Triclinic Na3LiH4S4 from first principles

Na3LiH4S4 was derived from LiHSe (Cc) by replacing 75% of the Li by Na in an ordered pattern, then replacing Se by S.

Method
The geometry is from PBEsol (our DFT code, 420 eV cutoff). Single-point runs followed with the hybrid HSE06 (our DFT code). Values from r2SCAN (our DFT code) follow a separate relaxation.

Computing times, on virtual CPUs of a shared AMD EPYC server
Method | k-points | One run
PBEsol (our DFT code) | 5×5×4 | 67 s on 1 CPU
r2SCAN (our DFT code) | 5×5×4 | 35 s on 1 CPU
HSE06 (our DFT code) | 3×3×2 | 41 s on 1 CPU
DD-PBE0 (our DFT code) | 3×3×2 | 48 s on 1 CPU
HSE06+BSE (VASP) | 5×4×4 | not given
One run is the wall time to compute the 12-atom cell from scratch, at fixed geometry with those k-points, plus any analysis of its bands, orbitals and charges, which differs between methods. One run of DD-PBE0 (our DFT code) leaves out the run for its permittivity. The time of a method with +BSE in its name includes its semilocal bands and screening, but not the run whose gap it borrows.

The formation energy's elemental references include the S8 molecule.

Properties
Property | PBEsol | HSE06 | r2SCAN
Band gap (eV) | 3.12 | 4.38 | 3.80
Formation energy (eV/atom) | −0.716 | n/a | −0.826
Volume per atom (Å³) | 19.87 | n/a | 20.32
Mean static permittivity | 5.0 | n/a | 4.6
Harmonic-mean electron mass (m_e) | 0.431 | n/a | 0.456

In PBEsol the gap is indirect; the valence edge is mainly S p. The hybrid DD-PBE0 in our DFT code disagrees on the band gap, giving 6.07 eV. Local-orbital rev-vdW-DF2 in the program CP2K has no result, as it failed a test of convergence. Local-orbital PBEsol+D3 in the program SIESTA has no result, as its relaxation didn't settle in 14 steps. Excitons were added by the Bethe-Salpeter equation (HSE06+BSE, in VASP), on r2SCAN bands moved rigidly to the gap of HSE06. In tests, such excitons' binding energies lay 10 to 90% above those of published calculations. The ions are held still. In a polar crystal their screening weakens the real binding, at times severalfold if it is well under 1 eV. The equation's k-mesh and limited bands can put its refractive index 5% off, or 10% near the absorption edge. HSE06's gap is often 1 to 3 eV too narrow in a wide-gap crystal, and about 1 eV in a thin film, which puts the excitons too low by as much, and an index up to 15% too high. In HSE06+BSE, the lowest direct exciton's binding energy is 1.10 eV, the lowest bright exciton's energy is 3.34 eV and the mean refractive index at 589 nm is 1.91. The binding energy counts from the smallest direct gap, and that exciton is bright.

Stability
At 0 K, PBEsol finds almost no stiffness against one strain.

Structure
The crystal is triclinic (P1). Its primitive cell in POSCAR format:
Na3LiH4S4
1.0
0.0697 5.8228 -0.0091
0.4349 -0.0077 5.836
6.7574 -2.8211 -3.0292
H Na Li S
4 3 1 4
Direct
0.2622 0.773 0.6821
0.7738 0.2644 0.6839
0.2079 0.5658 0.2497
0.6793 0.0419 0.2393
0.5053 0.4964 0.9793
0.0249 0.0123 0.0019
0.2257 0.2344 0.4936
0.7351 0.748 0.4926
0.1086 0.6396 0.7216
0.6398 0.1128 0.7246
0.384 0.4132 0.2654
0.8466 0.8802 0.2524